Relaxed structures: B2S3

A uniaxial stress strained B2S3 along [100]. Positive strain is tensile. The atoms and the rest of the lattice relaxed, so that the only stress is the imposed one.

B2S3 (Cmc21), relaxed in LDA (VASP):
{"group": "Cmc2_1", "cell": {"a": 9.4, "b": 5.547, "c": 5.201}, "sites": [["B", "8b", 0.1647, 0.1612, 0.4989], ["S", "4a", 0, 0.3087, 0.6185], ["S", "8b", 0.1719, 0.1651, 0.1218]]}

B2S3 (Cmc21), -0.5% uniaxial strain along [100], relaxed in r2SCAN (our DFT code):
{"group": "Cmc2_1", "cell": {"a": 9.535, "b": 5.676, "c": 5.29}, "sites": [["B", "8b", 0.1647, 0.1608, 0.4993], ["S", "4a", 0, 0.3036, 0.6123], ["S", "8b", 0.1757, 0.1602, 0.1245]]}

B2S3 (Cmc21), -0.5% uniaxial strain along [100], relaxed in PBEsol (our DFT code):
{"group": "Cmc2_1", "cell": {"a": 9.435, "b": 5.607, "c": 5.238}, "sites": [["B", "8b", 0.1649, 0.1606, 0.4989], ["S", "4a", 0, 0.307, 0.6175], ["S", "8b", 0.1725, 0.1638, 0.1223]]}

B2S3 (Cmc21), -0.5% uniaxial strain along [100], relaxed in LDA (VASP):
{"group": "Cmc2_1", "cell": {"a": 9.354, "b": 5.552, "c": 5.203}, "sites": [["B", "8b", 0.1649, 0.1611, 0.4988], ["S", "4a", 0, 0.3094, 0.6187], ["S", "8b", 0.1713, 0.1648, 0.1218]]}

B2S3 (Cmc21), -0.5% uniaxial strain along [100], relaxed in r2SCAN+D3(BJ) (our DFT code):
{"group": "Cmc2_1", "cell": {"a": 9.479, "b": 5.635, "c": 5.266}, "sites": [["B", "8b", 0.1646, 0.1613, 0.4992], ["S", "4a", 0, 0.3063, 0.6138], ["S", "8b", 0.1744, 0.1614, 0.1238]]}

B2S3 (Cmc21), +0.5% uniaxial strain along [100], relaxed in r2SCAN (our DFT code):
{"group": "Cmc2_1", "cell": {"a": 9.63, "b": 5.666, "c": 5.285}, "sites": [["B", "8b", 0.1642, 0.1607, 0.4994], ["S", "4a", 0, 0.302, 0.6121], ["S", "8b", 0.1768, 0.1608, 0.1245]]}

B2S3 (Cmc21), +0.5% uniaxial strain along [100], relaxed in PBEsol (our DFT code):
{"group": "Cmc2_1", "cell": {"a": 9.53, "b": 5.597, "c": 5.234}, "sites": [["B", "8b", 0.1644, 0.1606, 0.499], ["S", "4a", 0, 0.3054, 0.6172], ["S", "8b", 0.1737, 0.1644, 0.1223]]}

B2S3 (Cmc21), +0.5% uniaxial strain along [100], relaxed in LDA (VASP):
{"group": "Cmc2_1", "cell": {"a": 9.448, "b": 5.542, "c": 5.199}, "sites": [["B", "8b", 0.1644, 0.1612, 0.499], ["S", "4a", 0, 0.3079, 0.6184], ["S", "8b", 0.1724, 0.1654, 0.1218]]}

B2S3 (Cmc21), +0.5% uniaxial strain along [100], relaxed in r2SCAN+D3(BJ) (our DFT code):
{"group": "Cmc2_1", "cell": {"a": 9.574, "b": 5.624, "c": 5.261}, "sites": [["B", "8b", 0.1641, 0.1612, 0.4993], ["S", "4a", 0, 0.3048, 0.6137], ["S", "8b", 0.1755, 0.1621, 0.1238]]}

B2S3 (Cmc21), +1% uniaxial strain along [100], relaxed in r2SCAN (our DFT code):
{"group": "Cmc2_1", "cell": {"a": 9.678, "b": 5.66, "c": 5.282}, "sites": [["B", "8b", 0.164, 0.1606, 0.4994], ["S", "4a", 0, 0.3012, 0.612], ["S", "8b", 0.1774, 0.1611, 0.1245]]}

B2S3 (Cmc21), +1% uniaxial strain along [100], relaxed in PBEsol (our DFT code):
{"group": "Cmc2_1", "cell": {"a": 9.577, "b": 5.592, "c": 5.231}, "sites": [["B", "8b", 0.1642, 0.1606, 0.4991], ["S", "4a", 0, 0.3046, 0.6171], ["S", "8b", 0.1743, 0.1647, 0.1223]]}

B2S3 (Cmc21), +1% uniaxial strain along [100], relaxed in LDA (VASP):
{"group": "Cmc2_1", "cell": {"a": 9.495, "b": 5.536, "c": 5.197}, "sites": [["B", "8b", 0.1642, 0.1612, 0.4991], ["S", "4a", 0, 0.3072, 0.6182], ["S", "8b", 0.173, 0.1657, 0.1218]]}

B2S3 (Cmc21), +1% uniaxial strain along [100], relaxed in r2SCAN+D3(BJ) (our DFT code):
{"group": "Cmc2_1", "cell": {"a": 9.622, "b": 5.619, "c": 5.258}, "sites": [["B", "8b", 0.1639, 0.1612, 0.4994], ["S", "4a", 0, 0.3039, 0.6136], ["S", "8b", 0.1761, 0.1624, 0.1238]]}

B2S3 (Cmc21), +1% uniaxial strain along [100], other dimensions held, relaxed in r2SCAN (our DFT code):
{"group": "Cmc2_1", "cell": {"a": 9.678, "b": 5.671, "c": 5.288}, "sites": [["B", "8b", 0.164, 0.1605, 0.4995], ["S", "4a", 0, 0.3008, 0.6117], ["S", "8b", 0.1775, 0.1608, 0.1246]]}

B2S3 (Cmc21), +1% uniaxial strain along [100], other dimensions held, relaxed in PBEsol (our DFT code):
{"group": "Cmc2_1", "cell": {"a": 9.577, "b": 5.602, "c": 5.236}, "sites": [["B", "8b", 0.1643, 0.1605, 0.4991], ["S", "4a", 0, 0.3042, 0.6168], ["S", "8b", 0.1744, 0.1643, 0.1224]]}

B2S3 (Cmc21), +1% uniaxial strain along [100], other dimensions held, relaxed in LDA (VASP):
{"group": "Cmc2_1", "cell": {"a": 9.495, "b": 5.547, "c": 5.201}, "sites": [["B", "8b", 0.1643, 0.161, 0.4991], ["S", "4a", 0, 0.3067, 0.618], ["S", "8b", 0.1732, 0.1654, 0.1219]]}

B2S3 (Cmc21), +1% uniaxial strain along [100], other dimensions held, relaxed in r2SCAN+D3(BJ) (our DFT code):
{"group": "Cmc2_1", "cell": {"a": 9.622, "b": 5.629, "c": 5.263}, "sites": [["B", "8b", 0.164, 0.1611, 0.4994], ["S", "4a", 0, 0.3036, 0.6133], ["S", "8b", 0.1762, 0.162, 0.1239]]}
